Relaxed structures: Nb4ZnC2P

In Nb4ZnC2P, a fraction x of the P atoms was replaced by As. Every composition used one cell of 16 atoms with 2 of these sites, and the atoms and the lattice relaxed.

Nb4ZnC2P (Amm2), relaxed in r2SCAN (VASP):
{"group": "Amm2", "cell": {"a": 12.444, "b": 3.236, "c": 5.605}, "sites": [["C", "4c", 0.2612, 0, 0.6667], ["Nb", "4c", 0.1729, 0, 0.3334], ["Nb", "4c", 0.3616, 0, 0.9999], ["P", "2b", 0.5, 0, 0.3333], ["Zn", "2a", 0, 0, 0.9999]]}

Nb4ZnC2P (Amm2), relaxed in PBEsol (VASP):
{"group": "Amm2", "cell": {"a": 12.389, "b": 3.206, "c": 5.553}, "sites": [["C", "4c", 0.2609, 0, 0.6667], ["Nb", "4c", 0.1723, 0, 0.3334], ["Nb", "4c", 0.361, 0, 0.9999], ["P", "2b", 0.5, 0, 0.3334], ["Zn", "2a", 0, 0, 0.9999]]}

Nb8Zn2C4AsP (Imm2), relaxed in PBEsol (VASP):
{"group": "Imm2", "cell": {"a": 3.212, "b": 24.984, "c": 5.564}, "sites": [["As", "2b", 0, 0.5, 0.6651], ["C", "4d", 0, 0.1202, 0.3338], ["C", "4d", 0, 0.3788, 0.3329], ["Nb", "4d", 0, 0.0722, 0.9954], ["Nb", "4d", 0, 0.165, 0.6654], ["Nb", "4d", 0, 0.3354, 0.6677], ["Nb", "4d", 0, 0.4291, 0.0048], ["P", "2a", 0, 0, 0.6683], ["Zn", "4d", 0, 0.2498, 0.0001]]}

Nb4ZnC2As (Amm2), relaxed in r2SCAN (VASP):
{"group": "Amm2", "cell": {"a": 12.636, "b": 3.25, "c": 5.628}, "sites": [["As", "2b", 0.5, 0, 0.6666], ["C", "4c", 0.2568, 0, 0.3333], ["Nb", "4c", 0.1693, 0, 0.6666], ["Nb", "4c", 0.3534, 0, 0], ["Zn", "2a", 0, 0, 0.0003]]}

Nb4ZnC2As (started in Amm2), relaxed in PBEsol (VASP):
{"group": "P-6m2", "cell": {"a": 3.216, "c": 12.614}, "sites": [["As", "1d", "1/3", "2/3", 0.5], ["C", "2i", "2/3", "1/3", 0.2563], ["Nb", "2g", 0, 0, 0.3526], ["Nb", "2h", "1/3", "2/3", 0.1686], ["Zn", "1a", 0, 0, 0]]}
